Relaxed structures: Li5PS

In Li5PS, one P atom in 8 was replaced by C, Ge or As. All runs used one cell of 56 atoms, in which the atoms and the lattice relaxed.

Li5PS (P4/mmm), relaxed in r2SCAN+D3(BJ)-ATM:
{"group": "P4/mmm", "cell": {"a": 4.031, "c": 5.929}, "sites": [["Li", "1a", 0, 0, 0], ["Li", "4i", 0, 0.5, 0.2699], ["P", "1c", 0.5, 0.5, 0], ["S", "1b", 0, 0, 0.5]]}

C substituting for P in Li5PS (P4/mmm), 1 in 8, spin-polarized, relaxed in r2SCAN:
{"group": "I4/mmm", "cell": {"a": 11.405, "c": 11.956}, "sites": [["C", "2a", 0, 0, 0], ["Li", "8i", 0, 0.2682, 0], ["Li", "8j", 0, 0.2471, 0.5], ["Li", "16m", 0.1136, 0.1136, 0.1212], ["Li", "16m", 0.1252, 0.1252, 0.3593], ["Li", "32o", 0.126, 0.3718, 0.3625], ["P", "2b", 0, 0, 0.5], ["P", "4c", 0, 0.5, 0], ["P", "8h", 0.2494, 0.2494, 0], ["S", "16n", 0, 0.2484, 0.246]]}

C substituting for P in Li5PS (P4/mmm), 1 in 8, spin-polarized, relaxed in PBEsol (doubtful):
{"group": "I4/mmm", "cell": {"a": 11.321, "c": 11.901}, "sites": [["C", "2a", 0, 0, 0], ["Li", "8i", 0, 0.2657, 0], ["Li", "8j", 0, 0.2464, 0.5], ["Li", "16m", 0.113, 0.113, 0.1204], ["Li", "16m", 0.1252, 0.1252, 0.3579], ["Li", "32o", 0.1257, 0.3718, 0.3624], ["P", "2b", 0, 0, 0.5], ["P", "4c", 0, 0.5, 0], ["P", "8h", 0.2494, 0.2494, 0.5], ["S", "16n", 0, 0.2484, 0.2453]]}

C substituting for P in Li5PS (P4/mmm), 1 in 8, spin-polarized, relaxed in r2SCAN+D3(BJ)-ATM:
{"group": "I4/mmm", "cell": {"a": 11.31, "c": 11.838}, "sites": [["C", "2a", 0, 0, 0], ["Li", "8i", 0, 0.2666, 0], ["Li", "8j", 0, 0.2477, 0.5], ["Li", "16m", 0.1136, 0.1136, 0.1218], ["Li", "16m", 0.1253, 0.1253, 0.3598], ["Li", "32o", 0.126, 0.3721, 0.3626], ["P", "2b", 0, 0, 0.5], ["P", "4c", 0, 0.5, 0], ["P", "8h", 0.2492, 0.2492, 0], ["S", "16n", 0, 0.2483, 0.2462]]}

Ge substituting for P in Li5PS (P4/mmm), 1 in 8, spin-polarized, relaxed in r2SCAN:
{"group": "I4/mmm", "cell": {"a": 11.481, "c": 12.156}, "sites": [["Ge", "2a", 0, 0, 0], ["Li", "8i", 0, 0.2456, 0], ["Li", "8j", 0, 0.2555, 0.5], ["Li", "16m", 0.1251, 0.1251, 0.3672], ["Li", "16m", 0.1259, 0.1259, 0.1421], ["Li", "32o", 0.1235, 0.3745, 0.1352], ["P", "2b", 0, 0, 0.5], ["P", "4c", 0, 0.5, 0], ["P", "8h", 0.2489, 0.2489, 0], ["S", "16n", 0, 0.2517, 0.2543]]}

Ge substituting for P in Li5PS (P4/mmm), 1 in 8, spin-polarized, relaxed in PBEsol:
{"group": "I4/mmm", "cell": {"a": 11.403, "c": 12.09}, "sites": [["Ge", "2a", 0, 0, 0], ["Li", "8i", 0, 0.2464, 0], ["Li", "8j", 0, 0.2549, 0.5], ["Li", "16m", 0.1251, 0.1251, 0.3669], ["Li", "16m", 0.126, 0.126, 0.1422], ["Li", "32o", 0.1235, 0.3745, 0.1354], ["P", "2b", 0, 0, 0.5], ["P", "4c", 0, 0.5, 0], ["P", "8h", 0.2488, 0.2488, 0], ["S", "16n", 0, 0.2517, 0.2543]]}

Ge substituting for P in Li5PS (P4/mmm), 1 in 8, spin-polarized, relaxed in r2SCAN+D3(BJ)-ATM:
{"group": "I4/mmm", "cell": {"a": 11.388, "c": 12.029}, "sites": [["Ge", "2a", 0, 0, 0], ["Li", "8i", 0, 0.2461, 0], ["Li", "8j", 0, 0.2551, 0.5], ["Li", "16m", 0.1251, 0.1251, 0.3671], ["Li", "16m", 0.126, 0.126, 0.1419], ["Li", "32o", 0.1235, 0.3745, 0.1352], ["P", "2b", 0, 0, 0.5], ["P", "4c", 0, 0.5, 0], ["P", "8h", 0.2489, 0.2489, 0], ["S", "16n", 0, 0.2517, 0.2541]]}

As substituting for P in Li5PS (P4/mmm), 1 in 8, relaxed in r2SCAN:
{"group": "I4/mmm", "cell": {"a": 11.523, "c": 11.993}, "sites": [["As", "2a", 0, 0, 0], ["Li", "8i", 0, 0.2491, 0], ["Li", "8j", 0, 0.2506, 0.5], ["Li", "16m", 0.1248, 0.1248, 0.366], ["Li", "16m", 0.1272, 0.1272, 0.1372], ["Li", "32o", 0.1246, 0.3753, 0.1347], ["P", "2b", 0, 0, 0.5], ["P", "4c", 0, 0.5, 0], ["P", "8h", 0.2496, 0.2496, 0.5], ["S", "16n", 0, 0.2505, 0.2508]]}

As substituting for P in Li5PS (P4/mmm), 1 in 8, relaxed in PBEsol:
{"group": "I4/mmm", "cell": {"a": 11.448, "c": 11.923}, "sites": [["As", "2a", 0, 0, 0], ["Li", "8i", 0, 0.2492, 0], ["Li", "8j", 0, 0.2505, 0.5], ["Li", "16m", 0.1248, 0.1248, 0.3658], ["Li", "16m", 0.1274, 0.1274, 0.1376], ["Li", "32o", 0.1246, 0.3753, 0.1349], ["P", "2b", 0, 0, 0.5], ["P", "4c", 0, 0.5, 0], ["P", "8h", 0.2496, 0.2496, 0.5], ["S", "16n", 0, 0.2505, 0.2509]]}

As substituting for P in Li5PS (P4/mmm), 1 in 8, relaxed in r2SCAN+D3(BJ)-ATM:
{"group": "I4/mmm", "cell": {"a": 11.424, "c": 11.88}, "sites": [["As", "2a", 0, 0, 0], ["Li", "8i", 0, 0.2494, 0], ["Li", "8j", 0, 0.2505, 0.5], ["Li", "16m", 0.1248, 0.1248, 0.3658], ["Li", "16m", 0.1272, 0.1272, 0.1372], ["Li", "32o", 0.1247, 0.3753, 0.3652], ["P", "2b", 0, 0, 0.5], ["P", "4c", 0, 0.5, 0], ["P", "8h", 0.2496, 0.2496, 0.5], ["S", "16n", 0, 0.2505, 0.2508]]}
